PbCdO2 (Pmma)

The starting structure is that of PbO (Pbcm), with half of the Pb replaced by Cd in one ordered arrangement.

The geometry is from PBE+D3(BJ) (Quantum ESPRESSO, 45 Ry cutoff) under symmetry constraints.

Computing times, on virtual CPUs of a shared server
Method | k-points | One run
PBE+D3(BJ) (Quantum ESPRESSO) | 8×7×8 | 1.9 min on 6 CPUs
r2SCAN+rVV10 (VASP) | 8×7×8 | not given
One run is the wall time to compute the 8-atom cell from scratch, at fixed geometry with those k-points, plus any analysis of its bands, orbitals and charges, which differs between methods.

A machine-learned potential finds that this structure, once disturbed, distorts and gains at least 55 meV per atom. Relaxed with PBE+D3(BJ) (VASP) in place of PBE+D3(BJ) (Quantum ESPRESSO), this cell has proportions that differ by 3%, so its geometry is uncertain. The density of states is a broadened average over interpolated bands, and can be 20% or more from the value at the Fermi level itself. The orbitals' densities at the program's own Fermi level add up to more than the PBE+D3(BJ) density of states. Two such values in three are over 10% too low, and some by half.

data_PbCdO2
_symmetry_space_group_name_H-M 'Pmma'
_symmetry_Int_Tables_number 51
_cell_length_a 4.787
_cell_length_b 4.918
_cell_length_c 5.34
_cell_angle_alpha 90
_cell_angle_beta 90
_cell_angle_gamma 90
loop_
_atom_site_label
_atom_site_fract_x
_atom_site_fract_y
_atom_site_fract_z
O1 0.25 0.5 0.7294
O2 0.25 0 0.337
Cd1 0.25 0.5 0.2819
Pb1 0.75 0 0.2329

At 0 K, local-orbital vdW-DF-cx in the program SIESTA finds no imaginary vibration at the zone centre.

Method | Formation energy (eV/atom) | Volume per atom (Å³) | Density of states at E_F (states/eV per atom)
PBE+D3(BJ) | −0.955 | 15.71 | 0.06

It has no band gap in PBE+D3(BJ), and the states at the Fermi level are mainly O p and Pb s.